Relaxed structures: AgCu2Ga

Biaxial strain was applied to AgCu2Ga in the (001) plane. Positive strain is tensile. Indices refer to the conventional cell of the ordered crystal (Pmmm). On the tetragonal axes of the simpler crystal in which Cu and Ga aren't told apart, (001) is of the type {001}. The atoms and the rest of the lattice relaxed, so that the only stress is the imposed one.

AgCu2Ga (P4/mmm), unstable to distortion according to a learned potential, relaxed in PBEsol (VASP):
{"group": "P4/mmm", "cell": {"a": 2.951, "c": 6.206}, "sites": [["Ag", "1d", 0.5, 0.5, 0.5], ["Cu", "2g", 0, 0, 0.2278], ["Ga", "1c", 0.5, 0.5, 0]]}

AgCu2Ga (P4/mmm), +1% biaxial strain in the (001) plane, relaxed in r2SCAN (VASP):
{"group": "P4/mmm", "cell": {"a": 2.986, "c": 6.189}, "sites": [["Ag", "1d", 0.5, 0.5, 0.5], ["Cu", "2g", 0, 0, 0.2253], ["Ga", "1c", 0.5, 0.5, 0]]}

AgCu2Ga (P4/mmm), +1% biaxial strain in the (001) plane, relaxed in PBEsol (VASP):
{"group": "P4/mmm", "cell": {"a": 2.98, "c": 6.099}, "sites": [["Ag", "1d", 0.5, 0.5, 0.5], ["Cu", "2g", 0, 0, 0.2276], ["Ga", "1c", 0.5, 0.5, 0]]}

AgCu2Ga (P4/mmm), +2% biaxial strain in the (001) plane, relaxed in r2SCAN (VASP):
{"group": "P4/mmm", "cell": {"a": 3.016, "c": 6.077}, "sites": [["Ag", "1d", 0.5, 0.5, 0.5], ["Cu", "2g", 0, 0, 0.2258], ["Ga", "1c", 0.5, 0.5, 0]]}

AgCu2Ga (P4/mmm), +2% biaxial strain in the (001) plane, relaxed in PBEsol (VASP):
{"group": "P4/mmm", "cell": {"a": 3.009, "c": 5.993}, "sites": [["Ag", "1d", 0.5, 0.5, 0.5], ["Cu", "2g", 0, 0, 0.2278], ["Ga", "1c", 0.5, 0.5, 0]]}

AgCu2Ga (P4/mmm), +3% biaxial strain in the (001) plane, relaxed in r2SCAN (VASP):
{"group": "P4/mmm", "cell": {"a": 3.046, "c": 5.973}, "sites": [["Ag", "1d", 0.5, 0.5, 0.5], ["Cu", "2g", 0, 0, 0.2268], ["Ga", "1c", 0.5, 0.5, 0]]}

AgCu2Ga (P4/mmm), +3% biaxial strain in the (001) plane, relaxed in PBEsol (VASP):
{"group": "P4/mmm", "cell": {"a": 3.039, "c": 5.879}, "sites": [["Ag", "1d", 0.5, 0.5, 0.5], ["Cu", "2g", 0, 0, 0.2292], ["Ga", "1c", 0.5, 0.5, 0]]}

AgCu2Ga (P4/mmm), +3% biaxial strain in the (001) plane, other dimensions held, relaxed in r2SCAN (VASP):
{"group": "P4/mmm", "cell": {"a": 3.046, "c": 6.288}, "sites": [["Ag", "1d", 0.5, 0.5, 0.5], ["Cu", "2g", 0, 0, 0.2242], ["Ga", "1c", 0.5, 0.5, 0]]}

AgCu2Ga (P4/mmm), +3% biaxial strain in the (001) plane, other dimensions held, relaxed in PBEsol (VASP):
{"group": "P4/mmm", "cell": {"a": 3.039, "c": 6.208}, "sites": [["Ag", "1d", 0.5, 0.5, 0.5], ["Cu", "2g", 0, 0, 0.2272], ["Ga", "1c", 0.5, 0.5, 0]]}
